Relaxed structures: TaVN2

A uniaxial stress strained TaVN2 along [100]. Positive strain is tensile. Indices refer to the conventional cell of the ordered crystal (Pmm2). On the hexagonal axes of the simpler crystal in which V and Ta aren't told apart, [100] is of the type <0001>. The atoms and the rest of the lattice relaxed, so that the only stress is the imposed one.

TaVN2 (Pmm2), relaxed in revPBE (VASP):
{"group": "Pmm2", "cell": {"a": 2.802, "b": 2.883, "c": 4.947}, "sites": [["N", "1a", 0, 0, 0.3265], ["N", "1b", 0, 0.5, 0.8404], ["Ta", "1c", 0.5, 0, 0.6643], ["V", "1d", 0.5, 0.5, 0.1688]]}

TaVN2 (Pmm2), -1% uniaxial strain along [100], relaxed in PBE (our DFT code):
{"group": "Pmm2", "cell": {"a": 2.761, "b": 2.874, "c": 4.932}, "sites": [["N", "1a", 0, 0, 0.3255], ["N", "1b", 0, 0.5, 0.8416], ["Ta", "1c", 0.5, 0, 0.6644], ["V", "1d", 0.5, 0.5, 0.1686]]}

TaVN2 (Pmm2), -1% uniaxial strain along [100], relaxed in revPBE (VASP):
{"group": "Pmm2", "cell": {"a": 2.774, "b": 2.887, "c": 4.955}, "sites": [["N", "1a", 0, 0, 0.3259], ["N", "1b", 0, 0.5, 0.841], ["Ta", "1c", 0.5, 0, 0.6643], ["V", "1d", 0.5, 0.5, 0.1688]]}

TaVN2 (Pmm2), -2% uniaxial strain along [100], relaxed in PBE (our DFT code):
{"group": "Pmm2", "cell": {"a": 2.733, "b": 2.878, "c": 4.941}, "sites": [["N", "1a", 0, 0, 0.3249], ["N", "1b", 0, 0.5, 0.8422], ["Ta", "1c", 0.5, 0, 0.6644], ["V", "1d", 0.5, 0.5, 0.1686]]}

TaVN2 (Pmm2), -2% uniaxial strain along [100], relaxed in revPBE (VASP):
{"group": "Pmm2", "cell": {"a": 2.746, "b": 2.892, "c": 4.963}, "sites": [["N", "1a", 0, 0, 0.3253], ["N", "1b", 0, 0.5, 0.8416], ["Ta", "1c", 0.5, 0, 0.6643], ["V", "1d", 0.5, 0.5, 0.1688]]}

TaVN2 (Pmm2), -3% uniaxial strain along [100], relaxed in PBE (our DFT code):
{"group": "Pmm2", "cell": {"a": 2.705, "b": 2.883, "c": 4.95}, "sites": [["N", "1a", 0, 0, 0.3242], ["N", "1b", 0, 0.5, 0.8429], ["Ta", "1c", 0.5, 0, 0.6644], ["V", "1d", 0.5, 0.5, 0.1685]]}

TaVN2 (Pmm2), -3% uniaxial strain along [100], relaxed in revPBE (VASP):
{"group": "Pmm2", "cell": {"a": 2.718, "b": 2.896, "c": 4.972}, "sites": [["N", "1a", 0, 0, 0.3247], ["N", "1b", 0, 0.5, 0.8423], ["Ta", "1c", 0.5, 0, 0.6643], ["V", "1d", 0.5, 0.5, 0.1687]]}

TaVN2 (Pmm2), -3% uniaxial strain along [100], relaxed in r2SCAN (our DFT code):
{"group": "Pmm2", "cell": {"a": 2.693, "b": 2.87, "c": 4.925}, "sites": [["N", "1a", 0, 0, 0.3247], ["N", "1b", 0, 0.5, 0.8421], ["Ta", "1c", 0.5, 0, 0.6643], ["V", "1d", 0.5, 0.5, 0.1689]]}

TaVN2 (Pmm2), -3% uniaxial strain along [100], other dimensions held, relaxed in PBE (our DFT code):
{"group": "Pmm2", "cell": {"a": 2.705, "b": 2.87, "c": 4.924}, "sites": [["N", "1a", 0, 0, 0.3239], ["N", "1b", 0, 0.5, 0.8432], ["Ta", "1c", 0.5, 0, 0.6644], ["V", "1d", 0.5, 0.5, 0.1685]]}

TaVN2 (Pmm2), -3% uniaxial strain along [100], other dimensions held, relaxed in revPBE (VASP):
{"group": "Pmm2", "cell": {"a": 2.718, "b": 2.883, "c": 4.947}, "sites": [["N", "1a", 0, 0, 0.3243], ["N", "1b", 0, 0.5, 0.8427], ["Ta", "1c", 0.5, 0, 0.6644], ["V", "1d", 0.5, 0.5, 0.1687]]}
